RbFe2P6O18 (P-1)

The starting structure is that of CsMn2P6O18 (P-1), with Mn replaced by Fe, and Cs replaced by Rb.

Method
VASP relaxed the atoms and the lattice in PBE+U, with PBE PAW potentials (O, P, Fe_pv, Rb_sv), a 520 eV cutoff, Gaussian smearing of 0.05 eV, U = 5.3 eV on Fe d and 5×3×3 k-points along the computed cell's own vectors. r2SCAN was run once at that geometry, with no U, from the same starting spins. The spins are collinear and spin–orbit coupling is left out, so no moment has an orbital part. An atom's moment is the part within a sphere round it, so the atoms' moments needn't add up to the cell's. In a test, such moments on V to Ni lay typically 0.2 to 0.4 μB from measured ordered moments. In a test, a search of spin orders like the one below ended with antiparallel spins for three in four known antiferromagnets, and with parallel ones for seven in eight ferromagnets.

Computing times, on virtual CPUs of a shared Intel Xeon server
Method | k-points | Work | Runs | Total CPU time
PBE+U (VASP) | 5×3×3 | 1 cell of 27 atoms, relaxed | 14 | 13 h
r2SCAN (VASP) | 5×3×3 | 1 cell of 27 atoms, fixed geometry | 1 | 2.8 h
A total includes any relaxation, mostly from another method's geometry, and further runs for band edges, spin states, other properties or references, whose cells and meshes can differ.

The PBE+U formation energy is against the pure elements, each relaxed by the same method but with no U on Fe. It includes the fitted corrections of Wang et al. (2021) that the Materials Project uses: −0.687 eV for each O and −2.256 eV for each Fe. In a test on known compounds, such values lay typically 0.05 eV per atom from measured enthalpies, and over 0.18 in one case of ten. It doesn't show whether the crystal is stable against other compounds.

Structure
The crystal is triclinic (P-1). Its 27-atom cell in JSON:
{"lattice_angstrom": [[5.2144, -0.0351, -0.0013], [2.3797, 9.1005, 0.1107], [2.4853, -0.4865, 8.4604]], "species": ["O", "O", "O", "O", "O", "O", "O", "O", "O", "O", "O", "O", "O", "O", "O", "O", "O", "O", "P", "P", "P", "P", "P", "P", "Fe", "Fe", "Rb"], "fractional": [[0.7959, 0.4073, 0.1062], [0.2041, 0.5927, 0.8938], [0.1693, 0.9011, 0.6166], [0.8307, 0.0989, 0.3834], [0.8366, 0.3693, 0.3851], [0.1634, 0.6307, 0.6149], [0.7092, 0.6178, 0.3056], [0.2908, 0.3822, 0.6944], [0.2062, 0.752, 0.3666], [0.7938, 0.248, 0.6334], [0.8009, 0.5338, 0.812], [0.1991, 0.4662, 0.188], [0.2474, 0.1772, 0.426], [0.7526, 0.8228, 0.574], [0.5206, 0.2976, 0.913], [0.4794, 0.7024, 0.087], [0.4183, 0.1113, 0.7434], [0.5817, 0.8887, 0.2566], [0.9011, 0.4608, 0.2319], [0.0989, 0.5392, 0.7681], [0.0562, 0.7919, 0.5523], [0.9438, 0.2081, 0.4477], [0.4995, 0.2516, 0.7545], [0.5005, 0.7484, 0.2455], [0.5, 0.5, 0.0], [0.5, 0.0, 0.5], [0.0, 0.0, 0.0]]}

Spin moments in μB, in the same order of atoms:
PBE+U: 0.06 0.06 −0.01 −0.01 0.01 0.01 0.00 0.00 0.00 0.00 0.07 0.07 −0.02 −0.02 0.06 0.06 0.00 0.00 0.01 0.01 −0.01 −0.01 0.00 0.00 4.39 −3.77 0.00
r2SCAN: 0.07 0.07 −0.03 −0.03 0.00 0.00 0.00 0.00 0.00 0.00 0.07 0.07 −0.05 −0.05 0.06 0.06 −0.02 −0.02 0.01 0.01 −0.01 −0.01 0.00 0.00 4.14 −3.86 0.00

Results
Net spin moment of the 27-atom cell: PBE+U gives 1.00 μB, r2SCAN gives 0.52 μB
Formation energy: PBE+U gives −2.533 eV/atom
Volume: PBE+U gives 14.91 Å³ per atom

In PBE+U the state given has antiparallel spins that don't cancel, and a gap at the computed k-points. Its spins started with sizes of 5 μB on Fe. The crystal was first relaxed from a start with parallel spins, and one other pattern of signs was then tried at that geometry. That lay 3 meV per atom of Fe below the first state, so it was relaxed in its turn and is the one given. The first had parallel spins, with a net moment of 9.00 μB for this cell. So small a difference leaves the true order open. The relaxation kept the symmetry of the atoms and their starting spins. Any distortions of under 0.02 Å were then averaged out.